Relaxed structures: GaAl3As4

One point defect at a time was put into GaAl3As4: As vacancy (next to 4 Al); Al-on-As antisite (next to 4 Al); F interstitial. The perfect cell has 32 atoms. Its lattice was held, and the atoms relaxed.

A neutral As vacancy (next to 4 Al) in GaAl3As4 (Amm2), 32-atom cell, spin-polarized, relaxed in PBEsol (GPAW):
{"group": "Cmm2", "cell": {"a": 8.05, "b": 16.086, "c": 11.359}, "sites": [["Al", "4c", 0.25, 0.25, 0.5047], ["Al", "4d", 0.2376, 0, 0.9832], ["Al", "4e", 0, 0.1035, 0.768], ["Al", "4e", 0, 0.1259, 0.2504], ["Al", "4e", 0, 0.3719, 0.7483], ["Al", "4e", 0, 0.3773, 0.2449], ["As", "2a", 0, 0, 0.3751], ["As", "2b", 0, 0.5, 0.3738], ["As", "2b", 0, 0.5, 0.8713], ["As", "4e", 0, 0.242, 0.8733], ["As", "4e", 0, 0.253, 0.376], ["As", "8f", 0.2426, 0.1232, 0.6313], ["As", "8f", 0.2464, 0.1222, 0.1201], ["Ga", "4c", 0.25, 0.25, 0.9995], ["Ga", "4d", 0.2486, 0.5, 0.5012]]}

A neutral Al-on-As antisite (next to 4 Al) in GaAl3As4 (Amm2), 32-atom cell, spin-polarized, relaxed in PBEsol (GPAW):
{"group": "Cmm2", "cell": {"a": 8.05, "b": 16.086, "c": 11.359}, "sites": [["Al", "2a", 0, 0, 0.8749], ["Al", "4c", 0.25, 0.25, 0.4984], ["Al", "4d", 0.2439, 0.5, 0.0076], ["Al", "4e", 0, 0.1248, 0.249], ["Al", "4e", 0, 0.1278, 0.741], ["Al", "4e", 0, 0.3725, 0.2537], ["Al", "4e", 0, 0.3753, 0.7513], ["As", "2a", 0, 0, 0.3738], ["As", "2b", 0, 0.5, 0.3729], ["As", "2b", 0, 0.5, 0.8759], ["As", "4e", 0, 0.2477, 0.3762], ["As", "4e", 0, 0.2494, 0.8739], ["As", "8f", 0.2457, 0.3742, 0.6229], ["As", "8f", 0.2471, 0.3736, 0.128], ["Ga", "4c", 0.25, 0.25, 0.9994], ["Ga", "4d", 0.2492, 0.5, 0.4988]]}

A neutral F interstitial in GaAl3As4 (Amm2), 32-atom cell, relaxed in PBEsol (GPAW):
{"group": "Cmm2", "cell": {"a": 8.05, "b": 16.086, "c": 11.359}, "sites": [["Al", "4c", 0.25, 0.25, 0.4923], ["Al", "4d", 0.2494, 0.5, 0.0013], ["Al", "4e", 0, 0.1258, 0.7529], ["Al", "4e", 0, 0.13, 0.2544], ["Al", "4e", 0, 0.3758, 0.7469], ["Al", "4e", 0, 0.3935, 0.237], ["As", "2a", 0, 0, 0.3736], ["As", "2a", 0, 0, 0.8745], ["As", "2b", 0, 0.5, 0.3943], ["As", "2b", 0, 0.5, 0.872], ["As", "4e", 0, 0.2521, 0.874], ["As", "4e", 0, 0.26, 0.3671], ["As", "8f", 0.2411, 0.1265, 0.1237], ["As", "8f", 0.2462, 0.1282, 0.6254], ["F", "2b", 0, 0.5, 0.1468], ["Ga", "4c", 0.25, 0.25, 0.0001], ["Ga", "4d", 0.2427, 0, 0.5077]]}
